Trigonal Fe4PtNi2 from first principles

This crystal was derived from Fe4CoNi2 (R-3m; itself made from Fe by substitution) by replacing Co by Pt.

Method
We optimised the atoms and lattice with plane-wave PBE in GPAW, keeping the symmetry. We then ran SCAN (VASP) and AM05 (VASP) on the result. For comparison we relaxed it with the machine-learned potential PET-OMat-S.

Computing times, on virtual CPUs of a shared server
Method | k-points | One run
PBE (GPAW) | 12×12×12 | 17 min on 8 CPUs
AM05 (VASP) | 12×12×12 | not given
SCAN (VASP) | 12×12×12 | not given
PET-OMat-S | n/a | 1.5 s on 1 CPU
One run is the wall time to compute the 7-atom cell from scratch, at fixed geometry with those k-points, plus any analysis of its bands, orbitals and charges, which differs between methods.

A machine-learned potential finds that this structure, once disturbed, distorts and gains at least 66 meV per atom. The density of states is a broadened average over interpolated bands, and can be 20% or more from the value at the Fermi level itself. The spins were started parallel, and another order may lie lower.

Properties
Property | Method and value
Formation energy (eV/atom) | PBE gives 0.010, PET-OMat-S gives 0.010
Spin moment per atom (μB) | PBE gives 1.85, SCAN gives 1.99, AM05 gives 1.85
Volume per atom (Å³) | PBE gives 12.49, PET-OMat-S gives 12.33
Density of states at E_F (states/eV per atom) | PBE gives 1.08, SCAN gives 0.82, AM05 gives 1.19

It has no band gap in PBE, and the states at the Fermi level are mainly Fe d and Ni d.

Stability
At 0 K, PET-OMat-S finds it unstable against strain.

Structure
The crystal is trigonal (R-3m). Its primitive cell in POSCAR format:
Fe4PtNi2
1.0
-4.1286 0 0
2.0643 -3.5754 0
2.0643 1.1918 5.9213
Fe Pt Ni
4 1 2
Direct
0.7087 0.3544 0.0631
0.2913 0.6456 0.9369
0.4444 0.2222 0.6666
0.5556 0.7778 0.3334
0 0.5 0.5
0.1486 0.0743 0.2229
0.8514 0.9257 0.7771